Relaxed structures: NiCu2

In NiCu2, every Cu atom was replaced by Ti, Ta or W. Each began in the structure of NiCu2, and the atoms and the lattice relaxed within its symmetry.

NiCu2 (Fm-3m), relaxed in PBEsol (Quantum ESPRESSO):
{"group": "Fm-3m", "cell": {"a": 5.382}, "sites": [["Cu", "8c", 0.25, 0.25, 0.25], ["Ni", "4a", 0, 0, 0]]}

NiTa2 (Fm-3m), unstable to distortion according to a learned potential, relaxed in PBEsol (Quantum ESPRESSO):
{"group": "Fm-3m", "cell": {"a": 5.88}, "sites": [["Ni", "4a", 0, 0, 0], ["Ta", "8c", 0.25, 0.25, 0.25]]}

NiTa2 (Fm-3m), unstable to distortion according to a learned potential, relaxed in PBE (VASP):
{"group": "Fm-3m", "cell": {"a": 5.95}, "sites": [["Ni", "4a", 0, 0, 0], ["Ta", "8c", 0.25, 0.25, 0.25]]}

NiTa2 (Fm-3m), unstable to distortion according to a learned potential, relaxed in r2SCAN (VASP):
{"group": "Fm-3m", "cell": {"a": 5.918}, "sites": [["Ni", "4a", 0, 0, 0], ["Ta", "8c", 0.25, 0.25, 0.25]]}

NiW2 (Fm-3m), unstable to distortion according to a learned potential, relaxed in PBE (VASP):
{"group": "Fm-3m", "cell": {"a": 5.757}, "sites": [["Ni", "4a", 0, 0, 0], ["W", "8c", 0.25, 0.25, 0.25]]}

NiTi2 (Fm-3m), held on the lattice of NiCu2, spin-polarized, relaxed in PBEsol (Quantum ESPRESSO):
{"group": "Fm-3m", "cell": {"a": 5.379}, "sites": [["Ni", "4a", 0, 0, 0], ["Ti", "8c", 0.25, 0.25, 0.25]]}

NiTi2 (Fm-3m), held on the lattice of NiCu2, spin-polarized, relaxed in PBE (VASP):
{"group": "Fm-3m", "cell": {"a": 5.493}, "sites": [["Ni", "4a", 0, 0, 0], ["Ti", "8c", 0.25, 0.25, 0.25]]}
